Computed properties of VSnS2Te2 (P3m1)

VSnS2Te2 was built from TiSnS2Te2 (P3m1; itself made from SnS2 by substitution) by replacing Ti by V.

r2SCAN+D3(BJ): meta-GGA DFT (our DFT code), gave the structure
HSE06+D3(BJ): hybrid DFT (our DFT code), relaxed for itself
rVV10: plane-wave DFT (our DFT code), relaxed for itself

Computing times, on virtual CPUs of a shared AMD EPYC server
Method | k-points | One run
r2SCAN+D3(BJ) (our DFT code) | 12×12×3 | 2.1 min on 1 CPU
rVV10 (our DFT code) | 12×12×3 | 76 s on 1 CPU
r2SCAN (GPAW) | 12×12×3 | not given
HISS (our DFT code) | 7×7×2 | 1.8 min on 2 CPUs
HSE06+D3(BJ) (our DFT code) | 10×10×3 | 89 s on 8 CPUs
PBEsol+DMFT (w2dynamics) | 10×10×4 | not given
One run is the wall time to compute the 6-atom cell from scratch, at fixed geometry with those k-points, plus any analysis of its bands, orbitals and charges, which differs between methods. DMFT's k-points and times are for primitive cells, which can have fewer atoms, and one run covers its bands and all the iterations of its loop.

r2SCAN+D3(BJ) tends to overstate a metal's moments. The formation energy's elemental references include the S8 molecule. HSE06+D3(BJ) (our DFT code): In tests on layered crystals, this functional made a layer's own lattice about 1% too small, and put the layers about 3% too close. HSE06+D3(BJ) tends to make a metal's bands too wide and its moments too large, so a GGA is often nearer to measurement. Bulk VSnS2Te2 was computed with parallel spins. At its relaxed geometry under rVV10, the lower of two antiparallel starts ends within 15 meV per magnetic atom, so the true order is left open. That test may not hold for r2SCAN+D3(BJ), which finds much larger moments.

Formation energy (eV/atom): r2SCAN+D3(BJ) gives −0.505, HSE06+D3(BJ) gives −0.548, rVV10 gives −0.367
Spin moment per atom (μB): r2SCAN+D3(BJ) gives 0.22, HSE06+D3(BJ) gives 0.26, rVV10 gives 0.18
Volume per atom (Å³): r2SCAN+D3(BJ) gives 24.72, HSE06+D3(BJ) gives 23.16, rVV10 gives 25.33
Bulk modulus (GPa): rVV10 gives 34

It has no band gap in r2SCAN+D3(BJ), and the states at the Fermi level are mainly V d and Te p. It has none in HSE06+D3(BJ) either. Dynamical mean-field theory (PBEsol+DMFT in w2dynamics; U = 4.9 eV and J = 0.64 eV on V d; a static U of 3 eV on S p and 2 eV on Te p) describes the paramagnet at 600 K. Such results depend on U and J, and some true Mott insulators stay metals. The paramagnet is a metal whose quasiparticles are damped, so its mass enhancement is rough. It has a mass enhancement of 2.1 and unscreened d moments of up to 1.0 μB.

At 0 K, rVV10 finds no imaginary vibration at the zone centre.

The crystal is trigonal (P3m1). Its primitive cell in fractional coordinates:
a, b, c = 3.654, 3.654, 12.83 Å; α, β, γ = 90°, 90°, 120°
S 0.6667 0.3333 0.7399
S 0 0 0.5112
V 0.6667 0.3333 0.1246
Sn 0.3333 0.6667 0.6256
Te 0.3333 0.6667 0.2576
Te 0 0 0.9912